Relaxed structures: Ni2TlS2

In Ni2TlS2, one Ni atom in 10 was replaced by Mn, Fe or Sn. All runs used one cell of 25 atoms, in which the atoms and the lattice relaxed.

Mn substituting for Ni in Ni2TlS2 (I4/mmm), 1 in 10, spin-polarized, relaxed in PBEsol (VASP):
{"group": "I-4", "cell": {"a": 8.292, "c": 12.663}, "sites": [["Mn", "2c", 0, 0.5, 0.25], ["Ni", "2d", 0, 0.5, 0.75], ["Ni", "8g", 0.0979, 0.1996, 0.747], ["Ni", "8g", 0.0998, 0.1976, 0.2494], ["S", "4e", 0, 0, 0.349], ["S", "8g", 0.0989, 0.6986, 0.8475], ["S", "8g", 0.0993, 0.6972, 0.1564], ["Tl", "2a", 0, 0, 0], ["Tl", "8g", 0.0996, 0.701, 0.5037]]}

Fe substituting for Ni in Ni2TlS2 (I4/mmm), 1 in 10, spin-polarized, relaxed in PBEsol (VASP):
{"group": "I-4", "cell": {"a": 8.289, "c": 12.635}, "sites": [["Fe", "2c", 0, 0.5, 0.25], ["Ni", "2d", 0, 0.5, 0.75], ["Ni", "8g", 0.0981, 0.1989, 0.7484], ["Ni", "8g", 0.0996, 0.1993, 0.2505], ["S", "4e", 0, 0, 0.3488], ["S", "8g", 0.0986, 0.698, 0.1552], ["S", "8g", 0.0999, 0.6991, 0.8468], ["Tl", "2a", 0, 0, 0], ["Tl", "8g", 0.0995, 0.7004, 0.5029]]}

Sn substituting for Ni in Ni2TlS2 (I4/mmm), 1 in 10, relaxed in PBEsol (VASP):
{"group": "I-4", "cell": {"a": 8.303, "c": 13.045}, "sites": [["Ni", "2d", 0, 0.5, 0.75], ["Ni", "8g", 0.0982, 0.1966, 0.7427], ["Ni", "8g", 0.1007, 0.2037, 0.2553], ["S", "4e", 0, 0, 0.35], ["S", "8g", 0.0992, 0.7023, 0.8401], ["S", "8g", 0.1147, 0.7356, 0.1371], ["Sn", "2c", 0, 0.5, 0.25], ["Tl", "2a", 0, 0, 0], ["Tl", "8g", 0.0874, 0.6979, 0.5036]]}
